Relaxed structures from a DFT study of Ca on C's site in C (Fd-3m)

They can include metastable forms and reference structures, such as a clean host or a free molecule. Learned potentials proposed many of the starting structures, and made any amorphous part.

A periodic cell (C127Ca, charge +3, atomic moments summing to 0.7 μB), relaxed in r2SCAN:
128
Lattice="7.1195 -7.1195 0 7.1195 0 7.1195 0 -7.1195 7.1195" pbc="T T T"
C 3.148 -2.251 1.347
C 4.86 -3.962 1.358
C 6.41 -5.473 1.636
C 1.597 -0.675 1.57
C 3.991 -4.883 2.237
C 2.231 -3.123 2.232
C 7.584 -8.48 2.257
C 5.764 -6.648 2.265
C 6.689 -7.55 3.132
C 8.455 -5.783 3.133
C 3.112 -4 3.121
C 1.344 -2.249 3.147
C 4.894 -2.217 3.115
C 3.147 -0.449 3.148
C 4.86 -5.762 3.157
C 6.657 -3.962 3.158
C 7.566 -10.231 4.009
C 5.789 -8.451 4.009
C 9.351 -8.454 4.02
C 4.007 -6.678 4.011
C 7.571 -6.668 4.019
C 2.23 -4.888 3.999
C 5.781 -4.884 4.028
C 4.008 -3.111 4.009
C 6.683 -9.338 4.9
C 4.903 -7.559 4.9
C 8.46 -7.56 4.905
C 3.144 -5.773 4.872
C 6.679 -5.779 4.907
C 10.239 -5.783 4.901
C 1.343 -3.975 4.872
C 4.894 -4.005 4.902
C 8.46 -4.004 4.901
C 6.657 -2.26 4.859
C 3.112 -2.223 4.897
C 4.86 -0.461 4.86
C 7.579 -11.983 5.762
C 5.789 -10.228 5.787
C 9.35 -10.22 5.786
C 4.014 -8.452 5.786
C 11.111 -8.459 5.78
C 7.569 -8.448 5.79
C 2.26 -6.669 5.764
C 5.792 -6.671 5.791
C 9.348 -6.67 5.79
C 4.019 -4.89 5.788
C 7.57 -4.893 5.791
C 5.781 -3.131 5.782
C 6.412 -0.74 6.372
C 1.578 -5.557 6.456
C 6.687 -11.106 6.687
C 4.904 -9.338 6.679
C 8.46 -9.333 6.678
C 3.134 -7.558 6.682
C 6.681 -7.559 6.679
C 10.232 -7.561 6.677
C 4.905 -5.781 6.678
C 8.459 -5.782 6.68
C 12.009 -5.791 6.688
C 3.145 -3.974 6.671
C 6.68 -4.009 6.677
C 10.239 -4.004 6.68
C 4.86 -2.259 6.659
C 8.456 -2.236 6.681
C 12.884 -8.487 7.546
Ca 7.441 -13.807 7.587
C 5.765 -11.972 7.585
C 9.38 -11.985 7.566
C 4.009 -10.229 7.561
C 7.57 -10.219 7.569
C 11.127 -10.233 7.575
C 2.267 -8.48 7.571
C 5.792 -8.448 7.567
C 9.348 -8.448 7.568
C 4.02 -6.671 7.568
C 7.57 -6.671 7.568
C 11.121 -6.67 7.567
C 5.792 -4.893 7.569
C 9.348 -4.893 7.567
C 7.571 -3.121 7.566
C 12.009 -7.548 8.445
C 6.689 -2.234 8.448
C 8.455 -11.104 8.455
C 6.679 -9.332 8.459
C 10.239 -9.337 8.456
C 4.906 -7.56 8.458
C 8.459 -7.559 8.456
C 3.134 -5.784 8.455
C 6.681 -5.782 8.457
C 10.232 -5.779 8.459
C 4.904 -4.003 8.457
C 8.46 -4.008 8.457
C 11.133 -12.008 9.35
C 9.353 -10.226 9.35
C 12.908 -10.231 9.349
C 4.021 -8.453 9.35
C 11.132 -8.451 9.348
C 7.57 -8.447 9.345
C 5.792 -6.67 9.345
C 9.348 -6.671 9.345
C 7.569 -4.893 9.346
C 9.385 -13.793 9.375
C 7.568 -11.972 9.383
C 5.781 -10.21 9.354
C 10.241 -11.12 10.237
C 8.46 -9.337 10.234
C 12.023 -9.338 10.236
C 6.679 -7.561 10.229
C 10.239 -7.558 10.234
C 4.903 -5.782 10.235
C 8.46 -5.781 10.231
C 6.683 -4.002 10.236
C 11.128 -13.783 11.126
C 9.354 -12.007 11.131
C 12.908 -12.009 11.125
C 7.58 -10.23 11.128
C 11.131 -10.23 11.127
C 5.782 -8.457 11.108
C 9.353 -8.453 11.124
C 7.57 -6.672 11.117
C 12.023 -11.121 12.018
C 10.242 -9.34 12.017
C 8.455 -7.558 12.002
C 6.687 -5.789 12.003
C 12.886 -13.807 12.87
C 11.131 -12.008 12.906
C 9.354 -10.233 12.905
C 7.569 -8.486 12.87

A periodic cell (C127Ca, charge +3, atomic moments summing to 2.1 μB), relaxed in r2SCAN:
128
Lattice="7.1195 -7.1195 0 7.1195 0 7.1195 0 -7.1195 7.1195" pbc="T T T"
C 3.145 -2.249 1.346
C 4.858 -3.961 1.358
C 6.417 -5.474 1.642
C 1.581 -0.661 1.558
C 3.991 -4.882 2.238
C 2.23 -3.123 2.231
C 7.584 -8.479 2.256
C 5.764 -6.648 2.269
C 6.689 -7.551 3.131
C 8.456 -5.782 3.133
C 3.111 -3.998 3.121
C 1.345 -2.248 3.146
C 4.892 -2.216 3.114
C 3.145 -0.449 3.147
C 4.858 -5.761 3.159
C 6.656 -3.96 3.159
C 7.566 -10.231 4.009
C 5.79 -8.45 4.011
C 9.349 -8.453 4.02
C 4.007 -6.678 4.012
C 7.571 -6.668 4.018
C 2.229 -4.888 3.997
C 5.78 -4.885 4.029
C 4.008 -3.111 4.009
C 6.683 -9.339 4.9
C 4.903 -7.56 4.9
C 8.459 -7.559 4.905
C 3.143 -5.773 4.872
C 6.68 -5.779 4.907
C 10.241 -5.782 4.902
C 1.345 -3.975 4.872
C 4.893 -4.005 4.903
C 8.461 -4.004 4.901
C 6.656 -2.261 4.858
C 3.112 -2.223 4.896
C 4.859 -0.46 4.859
C 7.581 -11.984 5.762
C 5.79 -10.227 5.788
C 9.349 -10.219 5.786
C 4.013 -8.451 5.787
C 11.111 -8.459 5.779
C 7.569 -8.448 5.791
C 2.261 -6.668 5.762
C 5.791 -6.671 5.79
C 9.349 -6.67 5.791
C 4.018 -4.891 5.788
C 7.571 -4.893 5.79
C 5.781 -3.131 5.782
C 6.419 -0.744 6.373
C 1.574 -5.564 6.462
C 6.688 -11.107 6.687
C 4.903 -9.338 6.679
C 8.459 -9.334 6.679
C 3.131 -7.558 6.682
C 6.681 -7.559 6.679
C 10.233 -7.562 6.677
C 4.905 -5.782 6.679
C 8.459 -5.782 6.68
C 12.014 -5.792 6.691
C 3.144 -3.974 6.67
C 6.68 -4.009 6.677
C 10.241 -4.005 6.68
C 4.858 -2.261 6.659
C 8.457 -2.236 6.679
C 12.884 -8.491 7.546
Ca 7.431 -13.795 7.576
C 5.765 -11.97 7.588
C 9.381 -11.983 7.566
C 4.008 -10.228 7.561
C 7.57 -10.22 7.571
C 11.127 -10.234 7.575
C 2.263 -8.479 7.571
C 5.792 -8.448 7.567
C 9.348 -8.448 7.569
C 4.018 -6.671 7.568
C 7.57 -6.67 7.568
C 11.123 -6.67 7.568
C 5.792 -4.893 7.568
C 9.349 -4.893 7.567
C 7.571 -3.12 7.565
C 12.014 -7.548 8.445
C 6.689 -2.233 8.449
C 8.456 -11.105 8.456
C 6.679 -9.332 8.46
C 10.241 -9.336 8.456
C 4.905 -7.56 8.457
C 8.459 -7.559 8.456
C 3.131 -5.784 8.454
C 6.681 -5.782 8.456
C 10.233 -5.779 8.459
C 4.903 -4.003 8.457
C 8.459 -4.008 8.456
C 11.132 -12.009 9.349
C 9.354 -10.226 9.35
C 12.909 -10.233 9.348
C 4.019 -8.451 9.348
C 11.134 -8.451 9.348
C 7.571 -8.448 9.345
C 5.792 -6.67 9.345
C 9.349 -6.671 9.345
C 7.569 -4.893 9.345
C 9.383 -13.793 9.376
C 7.572 -11.969 9.388
C 5.78 -10.21 9.354
C 10.243 -11.12 10.238
C 8.461 -9.338 10.235
C 12.025 -9.339 10.236
C 6.68 -7.562 10.229
C 10.241 -7.559 10.234
C 4.903 -5.781 10.235
C 8.459 -5.782 10.231
C 6.683 -4.003 10.236
C 11.127 -13.783 11.125
C 9.354 -12.008 11.131
C 12.909 -12.01 11.125
C 7.581 -10.23 11.128
C 11.132 -10.23 11.128
C 5.78 -8.456 11.107
C 9.354 -8.452 11.123
C 7.571 -6.673 11.118
C 12.025 -11.121 12.019
C 10.243 -9.34 12.018
C 8.457 -7.56 12.003
C 6.688 -5.789 12.005
C 12.885 -13.81 12.867
C 11.134 -12.01 12.907
C 9.354 -10.235 12.905
C 7.572 -8.49 12.867

A periodic cell (C127Ca, atomic moments summing to 1.5 μB), relaxed in r2SCAN:
128
Lattice="7.1195 -7.1195 0 7.1195 0 7.1195 0 -7.1195 7.1195" pbc="T T T"
Ca 7.366 -6.822 0.588
C 4.882 -3.957 1.314
C 3.166 -2.241 1.317
C 6.455 -5.469 1.579
C 1.651 -0.681 1.564
C 7.623 -8.483 2.248
C 4.009 -4.875 2.214
C 2.251 -3.118 2.213
C 5.763 -6.615 2.253
C 6.708 -7.537 3.103
C 4.88 -5.768 3.134
C 8.472 -5.771 3.101
C 3.131 -3.996 3.103
C 6.7 -3.956 3.133
C 1.362 -2.245 3.131
C 4.918 -2.211 3.096
C 3.166 -0.431 3.126
C 7.585 -10.227 3.994
C 5.808 -8.436 3.985
C 9.37 -8.446 4.003
C 4.015 -6.657 3.996
C 7.587 -6.655 3.995
C 2.242 -4.885 3.99
C 5.798 -4.874 4.003
C 4.023 -3.104 3.99
C 6.699 -2.246 4.842
C 4.882 -0.427 4.842
C 6.698 -9.329 4.877
C 8.477 -7.552 4.883
C 4.916 -7.547 4.877
C 3.145 -5.781 4.869
C 6.695 -5.767 4.884
C 10.257 -5.769 4.877
C 1.346 -3.982 4.867
C 4.911 -3.998 4.884
C 8.478 -3.991 4.875
C 3.131 -2.217 4.883
C 7.607 -11.992 5.76
C 5.808 -10.219 5.769
C 9.361 -10.223 5.771
C 4.028 -8.439 5.767
C 7.585 -8.441 5.77
C 11.129 -8.446 5.76
C 5.806 -6.66 5.769
C 9.364 -6.659 5.768
C 2.255 -6.638 5.758
C 4.022 -4.883 5.77
C 7.587 -4.88 5.768
C 5.797 -3.117 5.76
C 6.451 -0.698 6.354
C 1.473 -5.663 6.551
C 6.701 -11.107 6.66
C 4.918 -9.329 6.655
C 8.476 -9.33 6.659
C 6.697 -7.55 6.657
C 10.251 -7.551 6.654
C 3.143 -7.544 6.655
C 4.917 -5.771 6.657
C 8.476 -5.771 6.657
C 12.038 -5.774 6.661
C 3.146 -3.981 6.668
C 6.694 -3.996 6.654
C 10.258 -3.991 6.656
C 4.878 -2.248 6.654
C 8.473 -2.215 6.656
C 9.374 -11.99 7.525
C 4.022 -10.217 7.546
C 7.584 -10.218 7.549
C 11.135 -10.228 7.543
C 12.88 -8.486 7.502
C 5.807 -8.44 7.546
C 9.363 -8.439 7.547
C 4.029 -6.661 7.548
C 7.585 -6.66 7.547
C 11.14 -6.657 7.543
C 5.805 -4.883 7.547
C 9.364 -4.882 7.546
C 7.588 -3.108 7.541
C 5.773 -11.951 7.567
C 2.289 -8.471 7.554
C 8.478 -11.104 8.434
C 6.696 -9.326 8.438
C 10.258 -9.328 8.434
C 4.922 -7.551 8.436
C 8.476 -7.55 8.437
C 12.033 -7.537 8.425
C 3.142 -5.769 8.43
C 6.696 -5.771 8.436
C 10.252 -5.769 8.437
C 4.917 -3.99 8.435
C 8.477 -3.997 8.437
C 6.708 -2.216 8.422
C 11.146 -12 9.324
C 5.8 -10.207 9.332
C 9.366 -10.215 9.324
C 12.928 -10.217 9.322
C 4.04 -8.445 9.33
C 7.586 -8.438 9.325
C 11.149 -8.437 9.323
C 5.806 -6.66 9.326
C 9.363 -6.66 9.326
C 7.584 -4.883 9.326
C 9.408 -13.788 9.357
C 7.575 -11.947 9.365
C 10.258 -11.108 10.213
C 8.479 -9.328 10.215
C 12.041 -9.326 10.213
C 6.696 -7.551 10.213
C 10.258 -7.547 10.215
C 4.918 -5.768 10.214
C 8.475 -5.772 10.217
C 6.698 -3.991 10.215
C 11.141 -13.778 11.102
C 9.367 -11.999 11.105
C 12.927 -12.001 11.105
C 7.586 -10.219 11.106
C 11.147 -10.219 11.105
C 5.8 -8.446 11.092
C 9.366 -8.437 11.102
C 7.584 -6.662 11.105
C 12.04 -11.109 11.996
C 10.258 -9.328 11.994
C 8.478 -7.548 11.991
C 6.701 -5.773 11.994
C 12.892 -13.8 12.838
C 7.575 -8.48 12.834
C 11.148 -12 12.886
C 9.367 -10.221 12.884

A periodic cell (C127Ca), relaxed in r2SCAN:
128
Lattice="7.1195 -7.1195 0 7.1195 0 7.1195 0 -7.1195 7.1195" pbc="T T T"
C 4.876 -3.95 1.332
C 3.149 -2.225 1.309
C 1.498 -0.541 1.421
C 6.491 -5.446 1.643
C 7.622 -8.449 2.214
C 4.004 -4.872 2.221
C 2.242 -3.103 2.208
C 5.774 -6.612 2.279
C 6.71 -7.539 3.106
C 4.876 -5.76 3.143
C 8.489 -5.771 3.11
C 3.123 -3.989 3.103
C 6.691 -3.95 3.142
C 1.348 -2.224 3.111
C 4.906 -2.207 3.093
C 3.147 -0.423 3.11
C 7.59 -10.223 3.989
C 5.812 -8.438 3.989
C 9.362 -8.441 3.989
C 4.019 -6.66 3.999
C 7.592 -6.655 3.996
C 2.242 -4.885 3.99
C 5.796 -4.873 4.013
C 4.017 -3.103 3.99
C 6.691 -2.256 4.836
C 4.877 -0.446 4.837
C 6.704 -9.332 4.88
C 4.92 -7.552 4.881
C 8.479 -7.551 4.882
C 3.146 -5.783 4.87
C 6.698 -5.771 4.887
C 10.266 -5.775 4.882
C 1.348 -3.982 4.868
C 4.906 -3.999 4.886
C 8.486 -3.996 4.882
C 3.122 -2.216 4.876
C 7.622 -11.997 5.764
C 5.812 -10.222 5.774
C 9.362 -10.223 5.771
C 11.125 -8.454 5.758
C 4.03 -8.44 5.772
C 7.588 -8.441 5.771
C 5.806 -6.662 5.772
C 9.368 -6.662 5.769
C 2.263 -6.647 5.763
C 4.022 -4.886 5.773
C 7.589 -4.884 5.771
C 5.795 -3.127 5.759
C 6.495 -0.758 6.337
C 1.494 -5.669 6.558
C 4.876 -2.256 6.647
C 6.71 -11.106 6.671
C 4.92 -9.331 6.66
C 8.479 -9.33 6.661
C 3.14 -7.553 6.66
C 6.699 -7.552 6.66
C 10.253 -7.555 6.656
C 4.917 -5.775 6.661
C 8.48 -5.774 6.659
C 12.043 -5.787 6.674
C 3.147 -3.983 6.669
C 6.698 -4 6.657
C 10.265 -3.996 6.661
C 8.491 -2.225 6.658
C 9.384 -11.994 7.533
C 11.139 -10.231 7.546
C 12.895 -8.511 7.5
C 5.807 -8.44 7.549
C 9.367 -8.441 7.55
C 4.025 -6.663 7.549
C 7.588 -6.663 7.549
C 11.141 -6.663 7.549
C 5.807 -4.886 7.549
C 9.367 -4.884 7.548
C 7.592 -3.11 7.542
Ca 7.114 -13.786 7.553
C 5.776 -11.934 7.597
C 4.021 -10.215 7.552
C 7.592 -10.216 7.556
C 2.266 -8.452 7.566
C 8.49 -11.1 8.441
C 6.698 -9.325 8.441
C 10.265 -9.329 8.436
C 4.917 -7.551 8.437
C 8.479 -7.552 8.438
C 12.041 -7.538 8.425
C 3.139 -5.773 8.438
C 6.699 -5.774 8.438
C 10.253 -5.771 8.441
C 4.921 -3.994 8.438
C 8.479 -3.996 8.438
C 6.71 -2.22 8.426
C 9.384 -13.8 9.335
C 11.149 -12.005 9.326
C 5.796 -10.199 9.339
C 9.377 -10.216 9.329
C 12.933 -10.223 9.323
C 4.023 -8.439 9.325
C 7.59 -8.441 9.328
C 11.158 -8.44 9.326
C 5.807 -6.663 9.326
C 9.367 -6.664 9.328
C 7.587 -4.885 9.327
C 7.61 -11.941 9.389
C 10.267 -11.112 10.219
C 8.485 -9.33 10.217
C 12.05 -9.33 10.216
C 6.698 -7.555 10.212
C 10.265 -7.55 10.216
C 4.92 -5.773 10.217
C 8.479 -5.774 10.216
C 6.704 -3.994 10.218
C 11.14 -13.784 11.101
C 9.376 -12.002 11.114
C 12.932 -12.008 11.108
C 7.595 -10.223 11.109
C 11.155 -10.222 11.109
C 5.796 -8.453 11.085
C 9.376 -8.443 11.103
C 7.592 -6.67 11.102
C 12.05 -11.115 12.001
C 10.267 -9.334 11.998
C 8.489 -7.555 11.988
C 6.711 -5.785 11.993
C 12.896 -13.831 12.821
C 7.611 -8.504 12.828
C 11.158 -12.005 12.892
C 9.376 -10.229 12.889

A periodic cell (C279Ca, charge -2), relaxed in r2SCAN:
280
Lattice="0 -7.1195 10.6792 -7.1195 -10.6792 0 10.6792 0 -7.1195" pbc="T T T"
Ca 3.974 -10.227 -6.68
C 9.302 -1.38 -6.714
C 4.885 -7.559 -5.79
C 6.674 -5.781 -5.785
C 8.45 -4.008 -5.784
C 8.449 -0.44 -5.792
C 2.861 -9.088 -5.527
C 2.182 -10.195 -4.851
C 3.966 -8.41 -4.852
C 5.779 -6.675 -4.897
C 7.563 -4.895 -4.893
C 5.781 -3.115 -4.894
C 9.347 -3.114 -4.897
C 7.566 -1.333 -4.898
C 3.118 -11.116 -4.001
C 1.289 -9.349 -3.961
C 4.885 -9.346 -4.002
C 6.668 -7.565 -4.007
C 3.116 -7.518 -3.962
C 4.891 -5.777 -4
C 6.674 -4.002 -4.004
C 4.892 -2.227 -4.003
C 8.457 -2.222 -4.008
C 6.67 -0.445 -4.002
C 2.226 -12.011 -3.116
C 0.416 -10.231 -3.087
C 4.002 -10.23 -3.113
C 5.776 -8.454 -3.117
C 2.213 -8.444 -3.093
C 0.443 -6.671 -3.113
C 7.56 -6.676 -3.117
C 3.996 -6.645 -3.089
C 2.224 -4.889 -3.109
C 5.784 -4.891 -3.115
C 4.002 -3.113 -3.111
C 7.566 -3.112 -3.117
C 5.785 -1.337 -3.114
C 3.113 -12.906 -2.222
C -2.221 -11.124 -2.226
C 1.328 -11.123 -2.219
C 4.893 -11.12 -2.224
C -0.461 -9.344 -2.209
C 3.108 -9.34 -2.218
C 1.329 -7.558 -2.215
C 4.886 -7.557 -2.225
C -0.443 -5.782 -2.225
C 3.115 -5.768 -2.209
C 6.67 -5.785 -2.227
C 1.336 -4.006 -2.226
C 4.893 -4.002 -2.222
C 8.453 -4.004 -2.227
C 3.113 -2.223 -2.22
C 6.676 -2.226 -2.225
C 2.222 -13.795 -1.335
C 0.444 -12.015 -1.332
C 4.004 -12.006 -1.342
C -1.342 -10.231 -1.326
C 2.22 -10.232 -1.332
C 5.782 -10.231 -1.336
C 0.438 -8.45 -1.327
C 3.999 -8.452 -1.335
C 7.557 -8.455 -1.341
C -3.097 -8.446 -1.34
C -1.331 -6.668 -1.335
C 2.222 -6.668 -1.327
C 5.775 -6.677 -1.341
C 0.446 -4.894 -1.334
C 4.001 -4.888 -1.326
C 7.564 -4.895 -1.338
C 2.223 -3.112 -1.329
C 5.787 -3.115 -1.335
C 4.005 -1.333 -1.331
C 4.892 -12.89 -0.46
C 6.658 -7.564 -0.461
C 8.449 -5.787 -0.451
C 3.114 -14.683 -0.448
C 1.332 -12.907 -0.443
C -3.999 -11.119 -0.438
C -0.447 -11.124 -0.442
C 3.11 -11.123 -0.446
C -2.224 -9.341 -0.44
C 1.33 -9.342 -0.443
C 4.888 -9.343 -0.447
C -0.446 -7.56 -0.44
C 3.112 -7.562 -0.443
C -3.965 -7.521 -0.438
C -2.212 -5.769 -0.444
C 1.335 -5.783 -0.44
C 4.893 -5.784 -0.444
C -0.442 -4.006 -0.445
C 3.12 -4.003 -0.438
C 6.676 -4.008 -0.445
C 1.332 -2.227 -0.438
C 4.9 -2.229 -0.443
C 0.446 -13.798 0.447
C 4.007 -13.769 0.418
C -1.333 -12.015 0.447
C 2.221 -12.013 0.444
C 5.783 -12.008 0.439
C -3.114 -10.232 0.449
C 0.442 -10.232 0.447
C 3.999 -10.234 0.442
C -1.335 -8.45 0.448
C 2.222 -8.453 0.446
C 5.776 -8.457 0.439
C -4.856 -8.415 0.411
C 0.444 -6.671 0.449
C 4.003 -6.675 0.446
C 7.539 -6.683 0.417
C -3.09 -6.647 0.442
C -1.328 -4.888 0.445
C 2.226 -4.895 0.449
C 5.79 -4.904 0.447
C 9.346 -4.9 0.446
C 0.448 -3.116 0.446
C 4.031 -3.138 0.453
C 2.265 -1.371 0.481
C 1.337 -14.69 1.337
C -3.962 -12.943 1.332
C -0.444 -12.907 1.335
C 3.112 -12.901 1.329
C -2.22 -11.125 1.339
C 1.331 -11.122 1.333
C 4.888 -11.124 1.331
C -4.003 -9.348 1.333
C -0.446 -9.341 1.337
C 3.111 -9.344 1.333
C 6.663 -9.349 1.329
C -2.222 -7.558 1.337
C 1.334 -7.563 1.337
C 4.891 -7.566 1.333
C 8.412 -7.563 1.29
C -0.444 -5.783 1.339
C 3.116 -5.786 1.336
C 6.674 -5.792 1.328
C 10.24 -5.794 1.33
C 1.338 -4.01 1.34
C 4.908 -4.019 1.334
C -0.439 -2.229 1.329
C -5.547 -11.358 1.569
C 4.041 -15.537 2.186
C -1.331 -13.8 2.225
C 2.225 -13.796 2.226
C -3.097 -12.02 2.233
C 0.444 -12.012 2.224
C 4 -12.014 2.221
C -1.333 -10.232 2.226
C 2.222 -10.234 2.223
C 5.776 -10.24 2.22
C -3.117 -8.454 2.224
C 0.445 -8.453 2.226
C 4.002 -8.457 2.223
C 7.543 -8.465 2.215
C -1.334 -6.674 2.228
C 2.226 -6.675 2.227
C 5.783 -6.679 2.222
C 9.303 -6.718 2.181
C 0.446 -4.897 2.228
C 4.01 -4.902 2.226
C 7.568 -4.903 2.226
C 2.233 -3.133 2.234
C -6.639 -12.051 2.262
C -4.858 -10.267 2.263
C 1.332 -16.474 3.119
C -0.447 -14.684 3.112
C 3.117 -14.682 3.121
C -2.218 -12.906 3.117
C 1.329 -12.9 3.114
C 4.888 -12.902 3.112
C -0.446 -11.122 3.116
C 3.111 -11.124 3.112
C 6.657 -11.139 3.114
C 8.41 -9.39 3.119
C -2.222 -9.343 3.119
C 1.334 -9.344 3.114
C 4.891 -9.347 3.112
C -0.444 -7.563 3.117
C 3.115 -7.567 3.114
C 6.667 -7.57 3.111
C -2.228 -5.786 3.117
C 1.336 -5.786 3.118
C 4.896 -5.789 3.114
C -0.445 -4.01 3.119
C 3.119 -4.013 3.118
C -5.79 -12.944 3.156
C -3.965 -11.115 3.155
C -1.335 -15.575 4.002
C 2.182 -15.533 4.044
C -3.113 -13.795 4.005
C 0.416 -13.77 4.004
C 4 -13.792 4.003
C -4.888 -12.018 4.021
C -1.339 -12.009 4.009
C 2.222 -12.011 4.003
C 5.775 -12.02 4.002
C 7.535 -10.263 4.001
C -3.094 -10.234 4.03
C 0.445 -10.234 4.004
C 4.002 -10.236 4.002
C -1.334 -8.453 4.005
C 2.225 -8.456 4.004
C 5.781 -8.459 4.003
C 0.447 -6.676 4.006
C 4.006 -6.679 4.004
C 7.562 -6.677 4.001
C -1.336 -4.897 4.005
C 2.228 -4.902 4.01
C 0.448 -3.141 4.03
C -0.448 -16.464 4.891
C -2.224 -14.684 4.891
C 1.291 -14.64 4.888
C -4.002 -12.905 4.899
C -0.458 -12.893 4.889
C 3.109 -12.896 4.896
C -2.216 -11.119 4.905
C 1.332 -11.124 4.892
C 4.891 -11.124 4.894
C -4.007 -9.341 4.895
C -0.444 -9.345 4.894
C 3.115 -9.347 4.892
C 6.668 -9.35 4.894
C -2.228 -7.565 4.892
C 1.337 -7.567 4.894
C 4.895 -7.568 4.893
C -0.445 -5.787 4.895
C 3.118 -5.789 4.894
C 1.334 -4.019 4.908
C -3.11 -15.574 5.779
C 0.424 -15.565 5.79
C -4.892 -13.794 5.784
C -1.341 -13.79 5.783
C 2.214 -13.773 5.792
C -3.113 -12.013 5.788
C 0.438 -12.016 5.779
C 4.002 -12.011 5.785
C -1.331 -10.239 5.785
C 2.225 -10.235 5.782
C 0.446 -8.457 5.782
C 4.005 -8.458 5.783
C -1.336 -6.677 5.781
C 2.228 -6.678 5.784
C 5.79 -6.674 5.777
C 0.447 -4.903 5.79
C -2.211 -16.465 6.661
C -4.001 -14.684 6.668
C -0.452 -14.679 6.676
C -2.227 -12.905 6.675
C 1.331 -12.895 6.677
C -4.007 -11.121 6.672
C -0.442 -11.136 6.663
C 3.113 -11.122 6.677
C -2.229 -9.347 6.665
C 1.335 -9.349 6.67
C -0.447 -7.569 6.667
C 3.12 -7.567 6.671
C 1.336 -5.79 6.672
C -3.088 -17.352 7.538
C -4.886 -15.57 7.546
C 0.444 -10.262 7.54
C -1.342 -8.465 7.543
C -1.336 -15.57 7.565
C -3.115 -13.793 7.563
C -1.335 -12.019 7.56
C -3.118 -10.236 7.56
C 2.223 -8.454 7.566
C 0.447 -6.68 7.562
C -3.962 -16.471 8.414
C -5.791 -14.645 8.412
C -4.006 -12.898 8.45
C -2.228 -11.13 8.449
C -0.438 -9.389 8.41
C -2.22 -14.679 8.454
C 1.33 -7.562 8.452
C -4.853 -17.32 9.306
C -4.89 -13.776 9.336
C -3.117 -12.014 9.34
C -1.341 -10.255 9.335
C 0.41 -8.5 9.303
C -5.54 -16.225 9.995
C -0.696 -7.823 9.979
